Relaxed structures: InGa2N3

The Ga and In atoms of InGa2N3 were arranged in different patterns on the sites that they share. All patterns used one cell of 12 atoms with 6 of these sites, and the atoms and the lattice relaxed.

InGa2N3 (C222), relaxed in r2SCAN:
{"group": "C222", "cell": {"a": 4.661, "b": 13.951, "c": 4.677}, "sites": [["Ga", "2b", 0, 0.5, 0], ["Ga", "2d", 0, 0, 0.5], ["Ga", "4h", 0, 0.3371, 0.5], ["In", "4g", 0, 0.165, 0], ["N", "4k", 0.25, 0.25, 0.714], ["N", "8l", 0.235, 0.4229, 0.2618]]}

InGa2N3 (C2221), relaxed in r2SCAN:
{"group": "C222_1", "cell": {"a": 4.684, "b": 13.899, "c": 4.665}, "sites": [["Ga", "4b", 0, 0.0857, 0.25], ["Ga", "4b", 0, 0.2489, 0.75], ["In", "4b", 0, 0.4128, 0.25], ["N", "4a", 0.2176, 0, 0.5], ["N", "8c", 0.234, 0.1732, 0.0213]]}
